Crystal record: Sc4Pd3PtBi4 (P-43m)

Sc4Pd3PtBi4 was modelled from GdPdBi (F-43m) by replacing 25% of the Pd by Pt in an ordered pattern, then replacing Gd by Sc.

Our DFT code relaxed the cell in PBEsol, with our DFT code's soft PAW datasets, plane waves to 420 eV, Gaussian smearing of 0.1 eV. That geometry also served for TASK (VASP). A copy was also relaxed with the machine-learned potential PET-OMat-S and r2SCAN (our DFT code).

Computing times, on virtual CPUs of a shared Intel Xeon server
Method | k-points | One run
PBEsol (our DFT code) | 5×5×5 | 55 s on 1 CPU
r2SCAN (our DFT code) | 5×5×5 | 44 s on 1 CPU
TASK (VASP) | 5×5×5 | not given
HSE06 (our DFT code) | 5×5×5 | 2 min on 8 CPUs
PET-OMat-S | n/a | under 1 s on 1 CPU
PBEsol+DMFT (w2dynamics) | 6×6×6 | not given
One run is the wall time to compute the 12-atom cell from scratch, at fixed geometry with those k-points, plus any analysis of its bands, orbitals and charges, which differs between methods. DMFT's k-points and times are for primitive cells, which can have fewer atoms, and one run covers its bands and all the iterations of its loop.

Spin-orbit coupling is left out of the properties listed below, though the crystal holds Bi and Pt. TASK is a meta-GGA for band gaps, whose exchange depends strongly on the kinetic energy density, with LDA correlation.

data_Sc4Pd3PtBi4
_symmetry_space_group_name_H-M 'P-43m'
_symmetry_Int_Tables_number 215
_cell_length_a 6.429
_cell_length_b 6.429
_cell_length_c 6.429
_cell_angle_alpha 90
_cell_angle_beta 90
_cell_angle_gamma 90
loop_
_atom_site_label
_atom_site_fract_x
_atom_site_fract_y
_atom_site_fract_z
Pt1 0.5 0.5 0.5
Pd1 0 0 0.5
Sc1 0.2528 0.2528 0.2528
Bi1 0.2473 0.2473 0.7527

At 0 K, PBEsol finds no imaginary vibration at the zone centre.

Property | PBEsol | PET-OMat-S | r2SCAN | TASK
Band gap (eV) | 0.00 | n/a | n/a | 0.12
Formation energy (eV/atom) | −0.886 | −0.816 | −0.959 | n/a
Volume per atom (Å³) | 22.14 | 23.13 | 22.62 | n/a
Bulk modulus (GPa) | 100 | 85 | 99 | n/a
Shear modulus (GPa) | 42 | 40 | 42 | n/a
Debye temperature from elasticity (K) | 249 | 243 | 250 | n/a
Highest TO phonon at Γ (cm⁻¹) | 223 | 216 | 221 | n/a

It has no band gap in PBEsol. Dynamical mean-field theory (PBEsol+DMFT in w2dynamics; U = 5.1 eV and J = 0.7 eV on Pd d) describes the paramagnet at 600 K. Such results depend on U and J. The paramagnet is a semimetal, or has a gap too narrow to survive at this temperature. It has no large unscreened d moment.